Relaxed structures: AuBi2Te

Films of AuBi2Te with (11-20) faces were cut to different thicknesses. Each has the bulk's composition, and bare surfaces. Indices refer to the conventional cell of the ordered crystal (R-3m). The in-plane lattice was held at the bulk's, and all atoms relaxed.

AuBi2Te (R-3m), relaxed in PBEsol (VASP) (doubtful: it relaxed to a cell whose proportions differ from the given one's by over 8%):
{"group": "R-3m", "cell": {"a": 4.172, "c": 22.417}, "sites": [["Au", "3a", 0, 0, 0], ["Bi", "6c", 0, 0, 0.262], ["Te", "3b", 0, 0, 0.5]]}

AuBi2Te (R-3m), relaxed in SOGGA (VASP) (doubtful: it relaxed to a cell whose proportions differ from the given one's by over 8%):
{"group": "R-3m", "cell": {"a": 4.126, "c": 22.513}, "sites": [["Au", "3a", 0, 0, 0], ["Bi", "6c", 0, 0, 0.2617], ["Te", "3b", 0, 0, 0.5]]}

The (11-20) surface of AuBi2Te (R-3m), 4.2 Å film, relaxed in r2SCAN (VASP):
8
Lattice="7.5734 -0.1968 0 -2.3119 7.1704 0 0 0 15.0861" pbc="T T F"
Te 3.787 -0.098 5.82
Bi 1.302 2.273 6.998
Bi 3.959 4.701 6.998
Au -1.156 3.585 7.219
Au 0 0 7.868
Bi 5.115 1.115 8.088
Bi 0.146 5.858 8.088
Te 2.631 3.487 9.266

The (11-20) surface of AuBi2Te (R-3m), 4.2 Å film, relaxed in PBEsol (VASP):
8
Lattice="7.8504 0.0003 0 -2.2175 6.8777 0 0 0 15.0861" pbc="T T F"
Te 3.925 0 5.968
Bi 1.381 2.179 6.952
Bi 4.252 4.699 6.952
Au -1.109 3.439 7.215
Au 0 0 7.871
Bi 5.36 1.26 8.134
Bi 0.273 5.618 8.134
Te 2.816 3.439 9.118

The (11-20) surface of AuBi2Te (R-3m), 4.2 Å film, relaxed in SOGGA (VASP):
8
Lattice="7.8738 0.0359 0 -2.1929 6.8013 0 0 0 15.0861" pbc="T T F"
Te 3.937 0.018 5.98
Bi 1.399 2.166 6.947
Bi 4.282 4.671 6.947
Au -1.096 3.401 7.234
Au 0 0 7.852
Bi 5.378 1.27 8.139
Bi 0.302 5.567 8.139
Te 2.84 3.419 9.106

The (11-20) surface of AuBi2Te (R-3m), 6.3 Å film, relaxed in r2SCAN (VASP):
12
Lattice="7.5734 -0.1968 0 -2.3119 7.1704 0 0 0 17.1723" pbc="T T F"
Te 3.787 -0.098 6.335
Bi 0.917 1.614 6.532
Bi 4.344 5.359 6.532
Au -1.156 3.585 6.665
Au 0 0 8.586
Bi 5.141 1.49 8.586
Te 2.631 3.487 8.586
Bi 0.12 5.484 8.586
Au -1.156 3.585 10.507
Bi 0.917 1.614 10.641
Bi 4.344 5.359 10.641
Te 3.787 -0.098 10.837

The (11-20) surface of AuBi2Te (R-3m), 6.3 Å film, relaxed in PBEsol (VASP):
12
Lattice="7.8504 0.0003 0 -2.2175 6.8777 0 0 0 17.1723" pbc="T T F"
Te 3.925 0 6.382
Bi 1.057 1.633 6.634
Bi 4.576 5.245 6.634
Au -1.109 3.439 6.769
Au 0 0 8.586
Bi 5.359 1.559 8.586
Te 2.816 3.439 8.586
Bi 0.274 5.319 8.586
Au -1.109 3.439 10.404
Bi 1.057 1.633 10.538
Bi 4.576 5.245 10.538
Te 3.925 0 10.79

The (11-20) surface of AuBi2Te (R-3m), 6.3 Å film, relaxed in SOGGA (VASP):
12
Lattice="7.8738 0.0359 0 -2.1929 6.8013 0 0 0 17.1723" pbc="T T F"
Te 3.937 0.018 6.388
Bi 1.082 1.632 6.658
Bi 4.599 5.206 6.658
Au -1.096 3.401 6.809
Au 0 0 8.586
Bi 5.379 1.56 8.586
Te 2.84 3.419 8.586
Bi 0.302 5.277 8.586
Au -1.096 3.401 10.363
Bi 1.082 1.632 10.514
Bi 4.599 5.206 10.514
Te 3.937 0.018 10.784

The (11-20) surface of AuBi2Te (R-3m), 8.3 Å film, relaxed in r2SCAN (VASP):
16
Lattice="7.5734 -0.1968 0 -2.3119 7.1704 0 0 0 19.2584" pbc="T T F"
Te 3.787 -0.098 6.33
Au -1.156 3.585 6.477
Bi 1.142 1.7 6.574
Bi 4.119 5.273 6.574
Te 2.631 3.487 8.436
Au 0 0 8.544
Bi 5.462 1.698 8.523
Bi -0.2 5.276 8.523
Bi 0.956 1.691 10.736
Au -1.156 3.585 10.714
Bi 4.306 5.283 10.736
Te 3.787 -0.098 10.822
Bi 5.275 1.688 12.685
Bi -0.014 5.286 12.685
Au 0 0 12.782
Te 2.631 3.487 12.928

The (11-20) surface of AuBi2Te (R-3m), 8.3 Å film, relaxed in PBEsol (VASP):
16
Lattice="7.8504 0.0003 0 -2.2175 6.8777 0 0 0 19.2584" pbc="T T F"
Te 3.925 0 6.51
Au -1.109 3.439 6.601
Bi 1.218 1.715 6.701
Bi 4.415 5.162 6.701
Au 0 0 8.552
Bi 5.609 1.771 8.571
Te 2.816 3.439 8.581
Bi 0.024 5.107 8.571
Te 3.925 0 10.677
Bi 1.133 1.668 10.688
Au -1.109 3.439 10.706
Bi 4.5 5.21 10.688
Bi 5.523 1.724 12.558
Bi 0.109 5.154 12.558
Au 0 0 12.657
Te 2.816 3.439 12.748

The (11-20) surface of AuBi2Te (R-3m), 8.3 Å film, relaxed in SOGGA (VASP):
16
Lattice="7.8738 0.0359 0 -2.1929 6.8013 0 0 0 19.2584" pbc="T T F"
Te 3.937 0.018 6.548
Au -1.096 3.401 6.632
Bi 1.235 1.716 6.726
Bi 4.446 5.121 6.726
Au 0 0 8.542
Bi 5.621 1.783 8.593
Te 2.84 3.419 8.617
Bi 0.06 5.054 8.593
Te 3.937 0.018 10.641
Bi 1.156 1.653 10.666
Au -1.096 3.401 10.716
Bi 4.525 5.184 10.666
Bi 5.542 1.72 12.532
Bi 0.139 5.117 12.532
Au 0 0 12.626
Te 2.84 3.419 12.71
